Relaxed structures: Al

Biaxial strain was applied to pure Al in the (110) plane. Positive strain is tensile. The atoms and the rest of the lattice relaxed, so that the only stress is the imposed one.

Al (Fm-3m), relaxed in RPBE (SIESTA):
{"group": "Fm-3m", "cell": {"a": 4.048}, "sites": [["Al", "4a", 0, 0, 0]]}

Al (Fm-3m), -1% biaxial strain in the (110) plane, relaxed in PBEsol (our DFT code) (doubtful: the k-mesh, or the interpolation on it, may be too coarse):
{"group": "Immm", "cell": {"a": 2.81, "b": 2.877, "c": 3.974}, "sites": [["Al", "2a", 0, 0, 0]]}

Al (Fm-3m), -1% biaxial strain in the (110) plane, relaxed in PBE+D3(BJ) (VASP) (doubtful: the k-mesh, or the interpolation on it, may be too coarse):
{"group": "Immm", "cell": {"a": 2.787, "b": 2.852, "c": 3.941}, "sites": [["Al", "2a", 0, 0, 0]]}

Al (Fm-3m), -1% biaxial strain in the (110) plane, relaxed in r2SCAN (our DFT code) (doubtful: the k-mesh, or the interpolation on it, may be too coarse):
{"group": "Immm", "cell": {"a": 2.796, "b": 2.858, "c": 3.954}, "sites": [["Al", "2a", 0, 0, 0]]}

Al (Fm-3m), -1% biaxial strain in the (110) plane, relaxed in RPBE (SIESTA) (doubtful: the k-mesh, or the interpolation on it, may be too coarse):
{"group": "Immm", "cell": {"a": 2.833, "b": 2.901, "c": 4.007}, "sites": [["Al", "2a", 0, 0, 0]]}

Al (Fm-3m), -0.5% biaxial strain in the (110) plane, relaxed in PBEsol (our DFT code) (doubtful: the k-mesh, or the interpolation on it, may be too coarse):
{"group": "Immm", "cell": {"a": 2.824, "b": 2.86, "c": 3.994}, "sites": [["Al", "2a", 0, 0, 0]]}

Al (Fm-3m), -0.5% biaxial strain in the (110) plane, relaxed in PBE+D3(BJ) (VASP) (doubtful: the k-mesh, or the interpolation on it, may be too coarse):
{"group": "Immm", "cell": {"a": 2.801, "b": 2.833, "c": 3.961}, "sites": [["Al", "2a", 0, 0, 0]]}

Al (Fm-3m), -0.5% biaxial strain in the (110) plane, relaxed in r2SCAN (our DFT code) (doubtful: the k-mesh, or the interpolation on it, may be too coarse):
{"group": "Immm", "cell": {"a": 2.81, "b": 2.84, "c": 3.974}, "sites": [["Al", "2a", 0, 0, 0]]}

Al (Fm-3m), -0.5% biaxial strain in the (110) plane, relaxed in RPBE (SIESTA) (doubtful: the k-mesh, or the interpolation on it, may be too coarse):
{"group": "Immm", "cell": {"a": 2.848, "b": 2.883, "c": 4.027}, "sites": [["Al", "2a", 0, 0, 0]]}

Al (Fm-3m), +0.5% biaxial strain in the (110) plane, relaxed in PBEsol (our DFT code) (doubtful: the k-mesh, or the interpolation on it, may be too coarse):
{"group": "Immm", "cell": {"a": 2.825, "b": 2.852, "c": 4.034}, "sites": [["Al", "2a", 0, 0, 0]]}

Al (Fm-3m), +0.5% biaxial strain in the (110) plane, relaxed in PBE+D3(BJ) (VASP) (doubtful: the k-mesh, or the interpolation on it, may be too coarse):
{"group": "Immm", "cell": {"a": 2.803, "b": 2.829, "c": 4.001}, "sites": [["Al", "2a", 0, 0, 0]]}

Al (Fm-3m), +0.5% biaxial strain in the (110) plane, relaxed in r2SCAN (our DFT code) (doubtful: the k-mesh, or the interpolation on it, may be too coarse):
{"group": "Immm", "cell": {"a": 2.814, "b": 2.838, "c": 4.014}, "sites": [["Al", "2a", 0, 0, 0]]}

Al (Fm-3m), +0.5% biaxial strain in the (110) plane, relaxed in RPBE (SIESTA) (doubtful: the k-mesh, or the interpolation on it, may be too coarse):
{"group": "Immm", "cell": {"a": 2.849, "b": 2.876, "c": 4.068}, "sites": [["Al", "2a", 0, 0, 0]]}

Al (Fm-3m), +1% biaxial strain in the (110) plane, relaxed in PBEsol (our DFT code) (doubtful: the k-mesh, or the interpolation on it, may be too coarse):
{"group": "Immm", "cell": {"a": 2.82, "b": 2.866, "c": 4.054}, "sites": [["Al", "2a", 0, 0, 0]]}

Al (Fm-3m), +1% biaxial strain in the (110) plane, relaxed in PBE+D3(BJ) (VASP) (doubtful: the k-mesh, or the interpolation on it, may be too coarse):
{"group": "Immm", "cell": {"a": 2.799, "b": 2.843, "c": 4.021}, "sites": [["Al", "2a", 0, 0, 0]]}

Al (Fm-3m), +1% biaxial strain in the (110) plane, relaxed in r2SCAN (our DFT code) (doubtful: the k-mesh, or the interpolation on it, may be too coarse):
{"group": "Immm", "cell": {"a": 2.81, "b": 2.852, "c": 4.034}, "sites": [["Al", "2a", 0, 0, 0]]}

Al (Fm-3m), +1% biaxial strain in the (110) plane, relaxed in RPBE (SIESTA) (doubtful: the k-mesh, or the interpolation on it, may be too coarse):
{"group": "Immm", "cell": {"a": 2.844, "b": 2.891, "c": 4.088}, "sites": [["Al", "2a", 0, 0, 0]]}

Al (Fm-3m), +1% biaxial strain in the (110) plane, other dimensions held, relaxed in PBEsol (our DFT code):
{"group": "Immm", "cell": {"a": 2.838, "b": 2.866, "c": 4.054}, "sites": [["Al", "2a", 0, 0, 0]]}

Al (Fm-3m), +1% biaxial strain in the (110) plane, other dimensions held, relaxed in PBE+D3(BJ) (VASP):
{"group": "Immm", "cell": {"a": 2.815, "b": 2.843, "c": 4.021}, "sites": [["Al", "2a", 0, 0, 0]]}

Al (Fm-3m), +1% biaxial strain in the (110) plane, other dimensions held, relaxed in r2SCAN (our DFT code):
{"group": "Immm", "cell": {"a": 2.824, "b": 2.852, "c": 4.034}, "sites": [["Al", "2a", 0, 0, 0]]}

Al (Fm-3m), +1% biaxial strain in the (110) plane, other dimensions held, relaxed in RPBE (SIESTA):
{"group": "Immm", "cell": {"a": 2.862, "b": 2.891, "c": 4.088}, "sites": [["Al", "2a", 0, 0, 0]]}
